Relaxed structures: ZrVSi2O7

One point defect at a time was put into ZrVSi2O7: O vacancy (site 2 of 4); O vacancy (site 3 of 4); Cu interstitial. The perfect cell has 33 atoms. Its lattice was held, and the atoms relaxed.

ZrVSi2O7 (C2), spin-polarized, relaxed in PBEsol (VASP):
{"group": "C2", "cell": {"a": 6.472, "b": 8.417, "c": 4.774, "beta": 101.71}, "sites": [["O", "2b", 0, 0.6997, 0.5], ["O", "4c", 0.1081, 0.1844, 0.2867], ["O", "4c", 0.2355, 0.846, 0.2052], ["O", "4c", 0.2382, 0.5273, 0.2157], ["Si", "4c", 0.2244, 0.6878, 0.4048], ["V", "2a", 0, 0.3684, 0], ["Zr", "2a", 0, 0.0005, 0]]}

A neutral O vacancy (site 2 of 4) in ZrVSi2O7 (C2), 33-atom cell, spin-polarized, relaxed in PBEsol (VASP):
32
Lattice="-5.5151 0 -4.6596 -4.1922 4.2084 4.6859 4.1922 4.2084 -4.6859" pbc="T T T"
O -2.782 5.769 -5.959
O -0.389 4.465 -5.667
O -3.592 2.907 -5.616
V 0.988 3.115 -4.664
Zr -2.267 4.202 -4.656
O -0.925 2.926 -3.691
O -4.172 7.125 -3.668
O -4.119 4.445 -3.609
O 2.314 4.438 -3.643
O -5.088 1.567 -3.33
Si -1.199 1.581 -2.77
Si 1.982 5.796 -2.774
Si -4.449 5.795 -2.745
O 0.397 5.87 -2.49
O -2.745 1.69 -2.317
O -5.994 5.851 -2.311
Si -1.215 5.827 -2.117
Si -4.298 1.597 -1.89
Si -7.536 5.757 -1.847
O -0.409 1.549 -1.324
O -3.652 5.797 -1.315
O -1.372 4.471 -1.084
O -1.314 7.115 -0.989
O -4.566 2.916 -0.933
O -7.794 4.41 -0.949
V 0.003 3.14 -0.019
Zr -3.183 4.212 -0.009
Zr -0.016 8.385 -0.006
V -6.418 3.005 0.146
O -1.886 2.916 0.977
O -5.133 4.446 1.014
O -2.801 5.745 1.36

A neutral O vacancy (site 3 of 4) in ZrVSi2O7 (C2), 33-atom cell, spin-polarized, relaxed in PBEsol (VASP):
32
Lattice="-5.5151 0 -4.6596 -4.1922 4.2084 4.6859 4.1922 4.2084 -4.6859" pbc="T T T"
O -2.685 5.751 -6.005
O -0.365 4.426 -5.668
O -3.594 2.876 -5.631
V 0.963 3.065 -4.681
Zr -2.293 4.177 -4.664
V -5.515 3.082 -4.65
O -0.951 2.891 -3.702
O 2.309 4.431 -3.679
O -4.179 4.496 -3.709
O -5.052 1.529 -3.314
O -1.812 5.728 -3.329
Si -4.348 5.985 -2.93
Si 2.025 5.781 -2.79
Si -1.247 1.576 -2.749
O -5.948 6.042 -2.457
O 0.495 5.837 -2.295
O -2.767 1.79 -2.235
Si -7.456 5.783 -1.911
Si -1.054 5.758 -1.869
Si -4.325 1.595 -1.837
O -3.679 5.765 -1.372
O -0.425 1.515 -1.321
O -7.744 4.44 -0.981
O -1.352 4.408 -0.994
O -4.66 2.912 -0.903
O -1.308 7.092 -0.932
Zr -9.683 4.203 0.026
Zr -3.29 4.227 -0.032
V -6.605 3.055 0.105
O -1.936 2.905 0.956
O -5.22 4.428 1.045
O -2.816 5.716 1.354

A neutral Cu interstitial in ZrVSi2O7 (C2), 33-atom cell, spin-polarized, relaxed in PBEsol (VASP):
34
Lattice="-5.5151 0 -4.6596 -4.1922 4.2084 4.6859 4.1922 4.2084 -4.6859" pbc="T T T"
O -2.976 5.841 -6.093
O -3.812 3.033 -5.579
O -0.621 4.52 -5.506
Zr -2.535 4.434 -4.586
V 0.569 3.349 -4.239
O 2.514 4.289 -3.853
O -1.328 2.884 -3.586
O -4.363 4.565 -3.457
O -4.052 7.229 -3.508
O -5.082 1.587 -3.242
O -1.848 5.86 -3.153
Si 2.023 5.568 -2.943
O 0.488 4.933 -2.778
Si -1.31 1.541 -2.684
Si -4.512 5.939 -2.584
O -6.043 6.255 -2.226
O -2.806 1.245 -2.082
Si -0.817 5.502 -1.954
Si -4.381 1.561 -1.771
Si -7.572 5.962 -1.809
Cu -2.299 7.677 -1.716
O -0.431 1.585 -1.3
O -0.43 6.873 -1.173
O -3.717 5.939 -1.13
O -7.651 4.557 -0.971
O -4.547 2.962 -0.944
O -1.395 4.379 -0.938
V -6.486 2.979 0.022
Zr -9.477 4.215 0.002
V -0.1 3.102 0.103
Zr -3.285 4.281 0.085
O -2.144 2.77 0.917
O -5.156 4.428 1.081
O -2.849 5.848 1.406
